Relaxed structures: CdPt3

Films of CdPt3 with (111) faces were cut to different thicknesses. Each has the bulk's composition, and bare surfaces. The in-plane lattice was held at the bulk's, and all atoms relaxed.

The (111) surface of CdPt3 (Pm-3m), 4.6 Å film, relaxed in PBEsol (VASP):
8
Lattice="5.6305 0 0 -2.8152 4.8762 0 0 0 15.2982" pbc="T T F"
Cd 2.815 1.625 6.166
Pt 0 1.685 6.593
Pt -1.356 4.034 6.593
Pt 1.356 4.034 6.593
Pt 1.459 0.842 8.706
Pt 4.171 0.842 8.706
Pt 2.815 3.191 8.706
Cd 0 3.251 9.132

The (111) surface of CdPt3 (Pm-3m), 6.9 Å film, relaxed in PBEsol (VASP):
12
Lattice="5.6305 0 0 -2.8152 4.8762 0 0 0 17.5965" pbc="T T F"
Cd 2.815 1.625 6.262
Pt 0 1.623 6.577
Pt -1.41 4.065 6.577
Pt 1.41 4.065 6.577
Pt 1.408 0.813 8.798
Pt 4.223 0.813 8.798
Cd 0 3.251 8.798
Pt 2.815 3.251 8.798
Pt 2.815 0.003 11.02
Pt 1.41 2.437 11.02
Pt 4.22 2.437 11.02
Cd 0 0 11.335

The (111) surface of CdPt3 (Pm-3m), 9.2 Å film, relaxed in PBEsol (VASP):
16
Lattice="5.6305 0 0 -2.8152 4.8762 0 0 0 19.8947" pbc="T T F"
Cd 2.815 1.625 6.24
Pt 0 1.617 6.594
Pt -1.415 4.068 6.594
Pt 1.415 4.068 6.594
Pt 1.436 0.829 8.805
Pt 4.195 0.829 8.805
Pt 2.815 3.218 8.805
Cd 0 3.251 8.846
Cd 0 0 11.049
Pt 2.815 0.033 11.09
Pt 1.436 2.422 11.09
Pt 4.195 2.422 11.09
Pt 0 1.634 13.3
Pt -1.4 4.059 13.3
Pt 1.4 4.059 13.3
Cd 2.815 1.625 13.655
